Relaxed structures: Al4GeO8

In Al4GeO8, one Al atom in 8 (6-fold site) was replaced by Cd or Sn. All runs used one cell of 26 atoms, in which the atoms and the lattice relaxed.

Al4GeO8 (C2/m), relaxed in r2SCAN (VASP):
{"group": "C2/m", "cell": {"a": 11.716, "b": 2.913, "c": 9.144, "beta": 124.57}, "sites": [["Al", "4i", 0.0379, 0.5, 0.7143], ["Al", "4i", 0.2395, 0, 0.6353], ["Ge", "2a", 0, 0, 0], ["O", "4i", 0.0617, 0.5, 0.9227], ["O", "4i", 0.1072, 0, 0.6896], ["O", "4i", 0.1443, 0.5, 0.4597], ["O", "4i", 0.1652, 0, 0.221]]}

Cd substituting for Al (6-fold site) in Al4GeO8 (C2/m), 1 in 8, spin-polarized, relaxed in r2SCAN (VASP):
26
Lattice="0.005 -5.9324 0.0064 6.0235 -1.4882 0.0078 0.7001 1.4742 7.621" pbc="T T T"
Ge 0.044 -2.986 0.044
Ge 0.011 0.01 0.066
O 4.921 -2.987 0.599
O 4.954 -5.93 0.7
O 0.932 -2.949 1.649
O 0.841 -0.023 1.698
Al 4.063 -2.993 2.149
Al 4.034 -5.918 2.2
O 3.091 -4.443 2.299
O 3.155 -1.503 2.374
Al 1.251 -4.447 2.759
Al 1.267 -1.491 2.78
O 5.336 -5.785 3.432
O 5.354 -3.129 3.409
O 1.567 0.02 3.991
O 1.418 -2.997 4.086
Al 5.482 -4.456 4.785
Cd 5.456 -1.497 4.887
O 3.6 -4.436 5.249
O 3.376 -1.497 5.415
Al 2.617 0.033 5.43
Al 2.573 -3.006 5.467
O 5.954 -3.191 6.035
O 5.877 -5.731 6.061
O 1.727 0.035 6.967
O 1.848 -3.027 7.091

Cd substituting for Al (6-fold site) in Al4GeO8 (C2/m), 1 in 8, spin-polarized, relaxed in PBE (VASP):
26
Lattice="0.003 -5.9845 0.0033 6.1148 -1.4991 0.012 0.7175 1.4915 7.702" pbc="T T T"
Ge 0.048 -3.009 0.045
Ge 0.016 -5.97 0.065
O 5.003 -3.01 0.616
O 5.035 -5.974 0.719
O 0.958 -2.973 1.667
O 0.86 -0.021 1.716
Al 4.102 -5.967 2.23
Al 4.134 -3.018 2.177
O 3.147 -4.479 2.315
O 3.215 -1.515 2.389
Al 1.287 -4.486 2.782
Al 1.302 -1.502 2.807
O 5.408 -5.828 3.485
O 5.431 -3.161 3.46
O 1.598 0.021 4.018
O 1.446 -3.022 4.118
Al 5.55 -4.494 4.856
Cd 5.536 -1.506 4.948
O 3.642 -4.473 5.313
Al 2.606 -3.026 5.517
O 3.42 -1.508 5.467
Al 2.65 0.032 5.475
O 5.962 -5.777 6.127
O 6.033 -3.213 6.104
O 1.757 0.04 7.034
O 1.881 -3.043 7.162

Sn substituting for Al (6-fold site) in Al4GeO8 (C2/m), 1 in 8, relaxed in r2SCAN (VASP):
26
Lattice="0.0038 -5.9672 -0.0004 6.02 -1.4957 -0.004 0.6875 1.4919 7.6354" pbc="T T T"
Ge 0.052 -3.008 0.041
Ge 0.009 -5.947 0.059
O 4.912 -3.002 0.581
O 4.942 -5.959 0.669
O 0.953 -2.966 1.636
O 0.833 -0.02 1.712
Al 4.05 -3.017 2.13
Al 4.031 -5.944 2.174
O 3.077 -4.474 2.303
O 3.157 -1.505 2.385
Al 1.242 -4.459 2.735
Al 1.26 -1.511 2.757
O 5.334 -5.801 3.411
O 5.343 -3.163 3.391
O 1.516 0.02 4.037
O 1.418 -3.003 4.092
Al 5.492 -4.477 4.793
Sn 5.416 -1.499 4.891
O 3.591 -4.455 5.256
Al 2.555 -3.027 5.484
O 3.377 -1.496 5.454
Al 2.604 0.055 5.462
O 5.87 -5.813 6.017
O 5.938 -3.145 6.006
O 1.729 0.05 6.996
O 1.838 -3.038 7.099

Sn substituting for Al (6-fold site) in Al4GeO8 (C2/m), 1 in 8, relaxed in PBE (VASP):
26
Lattice="0.0031 -6.0297 0.0001 6.0925 -1.5106 0.0153 0.7204 1.5069 7.7344" pbc="T T T"
Ge 0.052 -3.039 0.047
Ge 0.017 -6.01 0.063
O 4.979 -3.03 0.619
O 5.008 -6.024 0.707
O 0.975 -2.998 1.666
O 0.867 -0.019 1.737
Al 4.092 -6.007 2.227
Al 4.112 -3.045 2.184
O 3.132 -4.519 2.346
O 3.207 -1.52 2.423
Al 1.274 -4.506 2.768
Al 1.289 -1.527 2.788
O 5.398 -5.874 3.489
O 5.41 -3.181 3.468
O 1.44 -3.035 4.142
O 1.543 0.02 4.086
Al 5.562 -4.524 4.881
Sn 5.51 -1.514 4.98
O 3.636 -4.504 5.331
Al 2.593 -3.058 5.544
O 3.435 -1.515 5.494
Al 2.648 0.051 5.524
O 5.948 -5.874 6.116
O 6.009 -3.176 6.105
O 1.777 0.046 7.08
O 1.885 -3.066 7.183
